Relaxed structures: InGa3Te2Se2

Biaxial strain was applied to InGa3Te2Se2 in the (0001) plane. Positive strain is tensile. The atoms and the rest of the lattice relaxed, so that the only stress is the imposed one.

InGa3Te2Se2 (P3m1), relaxed in PBE+D3(BJ) (VASP):
{"group": "P3m1", "cell": {"a": 3.995, "c": 16.301}, "sites": [["Ga", "1a", 0, 0, 0.5848], ["Ga", "1b", "1/3", "2/3", 0.0743], ["Ga", "1b", "1/3", "2/3", 0.9235], ["In", "1a", 0, 0, 0.4251], ["Se", "1a", 0, 0, 0.1401], ["Se", "1a", 0, 0, 0.8579], ["Te", "1c", "2/3", "1/3", 0.3284], ["Te", "1c", "2/3", "1/3", 0.6659]]}

InGa3Te2Se2 (P3m1), -1.5% biaxial strain in the (0001) plane, relaxed in PBE+D3(BJ) (VASP):
{"group": "P3m1", "cell": {"a": 3.933, "c": 16.507}, "sites": [["Ga", "1a", 0, 0, 0.5839], ["Ga", "1b", "1/3", "2/3", 0.0731], ["Ga", "1b", "1/3", "2/3", 0.9246], ["In", "1a", 0, 0, 0.4264], ["Se", "1a", 0, 0, 0.1399], ["Se", "1a", 0, 0, 0.8576], ["Te", "1c", "2/3", "1/3", 0.3287], ["Te", "1c", "2/3", "1/3", 0.6658]]}

InGa3Te2Se2 (P3m1), -3% biaxial strain in the (0001) plane, relaxed in PBE+D3(BJ) (VASP):
{"group": "P3m1", "cell": {"a": 3.873, "c": 16.67}, "sites": [["Ga", "1a", 0, 0, 0.5831], ["Ga", "1b", "1/3", "2/3", 0.0724], ["Ga", "1b", "1/3", "2/3", 0.9254], ["In", "1a", 0, 0, 0.4273], ["Se", "1a", 0, 0, 0.1402], ["Se", "1a", 0, 0, 0.8574], ["Te", "1c", "2/3", "1/3", 0.3285], ["Te", "1c", "2/3", "1/3", 0.6658]]}

InGa3Te2Se2 (P3m1), -4.5% biaxial strain in the (0001) plane, relaxed in PBE+D3(BJ) (VASP):
{"group": "P3m1", "cell": {"a": 3.813, "c": 16.824}, "sites": [["Ga", "1a", 0, 0, 0.5822], ["Ga", "1b", "1/3", "2/3", 0.0717], ["Ga", "1b", "1/3", "2/3", 0.9263], ["In", "1a", 0, 0, 0.4281], ["Se", "1a", 0, 0, 0.1406], ["Se", "1a", 0, 0, 0.8572], ["Te", "1c", "2/3", "1/3", 0.3282], ["Te", "1c", "2/3", "1/3", 0.6659]]}

InGa3Te2Se2 (P3m1), -4.5% biaxial strain in the (0001) plane, other dimensions held, relaxed in PBE+D3(BJ) (VASP):
{"group": "P3m1", "cell": {"a": 3.813, "c": 16.3}, "sites": [["Ga", "1a", 0, 0, 0.5844], ["Ga", "1b", "1/3", "2/3", 0.0733], ["Ga", "1b", "1/3", "2/3", 0.9243], ["In", "1a", 0, 0, 0.4264], ["Se", "1a", 0, 0, 0.1437], ["Se", "1a", 0, 0, 0.8538], ["Te", "1c", "2/3", "1/3", 0.3242], ["Te", "1c", "2/3", "1/3", 0.6699]]}
